LaYSbP (R3m)

LaYSbP was modelled from LaYSbBi (R3m) by replacing Bi by P.

Structure relaxed by r2SCAN in our DFT code. Relaxed separately: the hybrid HSE06 (our DFT code), PBEsol (our DFT code) and the machine-learned potential PET-OMAD-S.

Computing times, on virtual CPUs of a shared AMD EPYC server
Method | k-points | One run
r2SCAN (our DFT code) | 10×10×10 | 66 s on 1 CPU
PBEsol (our DFT code) | 10×10×10 | 37 s on 1 CPU
TPSS (VASP) | 10×10×10 | not given
MS0 (VASP) | 10×10×10 | not given
HISS (our DFT code) | 8×8×8 | 46 s on 6 CPUs
HSE06 (our DFT code) | 8×8×8 | 57 s on 6 CPUs
PET-OMAD-S | n/a | under 1 s on 1 CPU
One run is the wall time to compute the 4-atom cell from scratch, at fixed geometry with those k-points, plus any analysis of its bands, orbitals and charges, which differs between methods.

The formation energy's elemental references include orthorhombic P. The Fermi velocity is from interpolated bands, which at times puts it 10 to 20% too low. HSE06 tends to make a metal's bands too wide and its moments too large, so a GGA is often nearer to measurement. The density of states is a broadened average over interpolated bands, and can be 20% or more from the value at the Fermi level itself.

{"space_group": "R3m (No. 160, hexagonal axes)", "abc_angstrom": [4.314, 4.314, 21.403], "angles": [90, 90, 120], "sites": [["Y", "3a", 0, 0, 0.5049], ["Sb", "3a", 0, 0, 0.7529], ["La", "3a", 0, 0, 0.9906], ["P", "3a", 0, 0, 0.2442]]}

Property | Method and value
Formation energy (eV/atom) | r2SCAN gives −1.621, HSE06 gives −1.603, PBEsol gives −1.393, PET-OMAD-S gives −1.325
Volume per atom (Å³) | r2SCAN gives 28.74, HSE06 gives 28.44, PBEsol gives 27.43, PET-OMAD-S gives 27.61
Bulk modulus (GPa) | r2SCAN gives 69, HSE06 gives 70, PBEsol gives 72, PET-OMAD-S gives 67
Density of states at E_F (states/eV per atom) | r2SCAN gives 0.11, HSE06 gives 0.10, PBEsol gives 0.19
Shear modulus (GPa) | r2SCAN gives 42, HSE06 gives 43, PBEsol gives 40, PET-OMAD-S gives 30
Debye temperature from elasticity (K) | r2SCAN gives 299, HSE06 gives 302, PBEsol gives 288, PET-OMAD-S gives 253
Highest phonon at Γ (cm⁻¹) | HSE06 gives 235, PBEsol gives 238, PET-OMAD-S gives 229
Mean Fermi velocity (10⁵ m/s) | PBEsol gives 5.6

It has no band gap in r2SCAN. It has none in HISS or HSE06 either.

At 0 K, PBEsol finds no imaginary vibration at the zone centre.